Relaxed structures: Mg2SnSiP4

In Mg2SnSiP4, every Sn atom was replaced by Ge or Pb. Each began in the structure of Mg2SnSiP4, and the atoms and the lattice relaxed within its symmetry.

Mg2SnSiP4 (I-4), relaxed in rVV10 (our DFT code):
{"group": "I-4", "cell": {"a": 5.83, "c": 11.039}, "sites": [["Mg", "2a", 0, 0, 0], ["Mg", "2d", 0, 0.5, 0.75], ["P", "8g", 0.2274, 0.2695, 0.1344], ["Si", "2c", 0, 0.5, 0.25], ["Sn", "2b", 0, 0, 0.5]]}

Mg2SnSiP4 (I-4), relaxed in SCAN0 (VASP):
{"group": "I-4", "cell": {"a": 5.762, "c": 10.817}, "sites": [["Mg", "2a", 0, 0, 0], ["Mg", "2d", 0, 0.5, 0.75], ["P", "8g", 0.2263, 0.7288, 0.3662], ["Si", "2c", 0, 0.5, 0.25], ["Sn", "2b", 0, 0, 0.5]]}

Mg2GeSiP4 (I-4), relaxed in HSE06 (our DFT code):
{"group": "I-4", "cell": {"a": 5.74, "c": 10.395}, "sites": [["Ge", "2b", 0, 0, 0.5], ["Mg", "2a", 0, 0, 0], ["Mg", "2d", 0, 0.5, 0.75], ["P", "8g", 0.2132, 0.7439, 0.3718], ["Si", "2c", 0, 0.5, 0.25]]}

Mg2GeSiP4 (I-4), relaxed in SCAN0 (VASP):
{"group": "I-4", "cell": {"a": 5.704, "c": 10.339}, "sites": [["Ge", "2b", 0, 0, 0.5], ["Mg", "2a", 0, 0, 0], ["Mg", "2d", 0, 0.5, 0.75], ["P", "8g", 0.213, 0.7442, 0.3719], ["Si", "2c", 0, 0.5, 0.25]]}

Mg2PbSiP4 (I-4), relaxed in rVV10 (our DFT code):
{"group": "I-4", "cell": {"a": 5.857, "c": 11.275}, "sites": [["Mg", "2a", 0, 0, 0], ["Mg", "2d", 0, 0.5, 0.75], ["P", "8g", 0.2191, 0.2621, 0.138], ["Pb", "2b", 0, 0, 0.5], ["Si", "2c", 0, 0.5, 0.25]]}

Mg2PbSiP4 (I-4), relaxed in SCAN0 (VASP):
{"group": "I-4", "cell": {"a": 5.783, "c": 10.989}, "sites": [["Mg", "2a", 0, 0, 0], ["Mg", "2d", 0, 0.5, 0.75], ["P", "8g", 0.2228, 0.2678, 0.1367], ["Pb", "2b", 0, 0, 0.5], ["Si", "2c", 0, 0.5, 0.25]]}

Mg2GeSiP4 (I-4), held on the lattice of Mg2SnSiP4, relaxed in HSE06 (our DFT code):
{"group": "I-4", "cell": {"a": 5.796, "c": 10.869}, "sites": [["Ge", "2b", 0, 0, 0.5], ["Mg", "2a", 0, 0, 0], ["Mg", "2d", 0, 0.5, 0.75], ["P", "8g", 0.2117, 0.7436, 0.3718], ["Si", "2c", 0, 0.5, 0.25]]}

Mg2GeSiP4 (I-4), held on the lattice of Mg2SnSiP4, relaxed in PBEsol (VASP):
{"group": "I-4", "cell": {"a": 5.797, "c": 10.816}, "sites": [["Ge", "2b", 0, 0, 0.5], ["Mg", "2a", 0, 0, 0], ["Mg", "2d", 0, 0.5, 0.75], ["P", "8g", 0.2122, 0.7435, 0.3717], ["Si", "2c", 0, 0.5, 0.25]]}

Mg2GeSiP4 (I-4), held on the lattice of Mg2SnSiP4, relaxed in r2SCAN (our DFT code):
{"group": "I-4", "cell": {"a": 5.801, "c": 10.886}, "sites": [["Ge", "2b", 0, 0, 0.5], ["Mg", "2a", 0, 0, 0], ["Mg", "2d", 0, 0.5, 0.75], ["P", "8g", 0.2121, 0.7435, 0.3718], ["Si", "2c", 0, 0.5, 0.25]]}

Mg2GeSiP4 (I-4), held on the lattice of Mg2SnSiP4, relaxed in SCAN0 (VASP):
{"group": "I-4", "cell": {"a": 5.762, "c": 10.818}, "sites": [["Ge", "2b", 0, 0, 0.5], ["Mg", "2a", 0, 0, 0], ["Mg", "2d", 0, 0.5, 0.75], ["P", "8g", 0.2113, 0.7438, 0.3719], ["Si", "2c", 0, 0.5, 0.25]]}
